Relaxed structures: SnSe

In SnSe, every Sn atom was replaced by Ge or Pb. Each began in the structure of SnSe, and the atoms and the lattice relaxed within its symmetry.

SnSe (Fm-3m), relaxed in vdW-DF2 (SIESTA):
{"group": "Fm-3m", "cell": {"a": 6.354}, "sites": [["Se", "4b", 0, 0, 0.5], ["Sn", "4a", 0, 0, 0]]}

GeSe (Fm-3m), unstable to distortion according to a learned potential, relaxed in PBEsol (GPAW):
{"group": "Fm-3m", "cell": {"a": 5.555}, "sites": [["Ge", "4a", 0, 0, 0], ["Se", "4b", 0, 0, 0.5]]}

GeSe (Fm-3m), unstable to distortion according to a learned potential, relaxed in LDA (VASP):
{"group": "Fm-3m", "cell": {"a": 5.53}, "sites": [["Ge", "4a", 0, 0, 0], ["Se", "4b", 0, 0, 0.5]]}

GeSe (Fm-3m), unstable to distortion according to a learned potential, relaxed in SCAN (VASP):
{"group": "Fm-3m", "cell": {"a": 5.62}, "sites": [["Ge", "4a", 0, 0, 0], ["Se", "4b", 0, 0, 0.5]]}

GeSe (Fm-3m), unstable to distortion according to a learned potential, relaxed in vdW-DF2 (SIESTA):
{"group": "Fm-3m", "cell": {"a": 5.964}, "sites": [["Ge", "4a", 0, 0, 0], ["Se", "4b", 0, 0, 0.5]]}

PbSe (Fm-3m), relaxed in vdW-DF2 (SIESTA):
{"group": "Fm-3m", "cell": {"a": 6.453}, "sites": [["Pb", "4a", 0, 0, 0], ["Se", "4b", 0, 0, 0.5]]}

GeSe (Fm-3m), held on the lattice of SnSe, relaxed in PBEsol (GPAW):
{"group": "Fm-3m", "cell": {"a": 5.942}, "sites": [["Ge", "4a", 0, 0, 0], ["Se", "4b", 0, 0, 0.5]]}

GeSe (Fm-3m), held on the lattice of SnSe, relaxed in LDA (VASP):
{"group": "Fm-3m", "cell": {"a": 5.905}, "sites": [["Ge", "4a", 0, 0, 0], ["Se", "4b", 0, 0, 0.5]]}

GeSe (Fm-3m), held on the lattice of SnSe, relaxed in SCAN (VASP):
{"group": "Fm-3m", "cell": {"a": 6.021}, "sites": [["Ge", "4a", 0, 0, 0], ["Se", "4b", 0, 0, 0.5]]}

GeSe (Fm-3m), held on the lattice of SnSe, relaxed in vdW-DF2 (SIESTA):
{"group": "Fm-3m", "cell": {"a": 6.354}, "sites": [["Ge", "4a", 0, 0, 0], ["Se", "4b", 0, 0, 0.5]]}
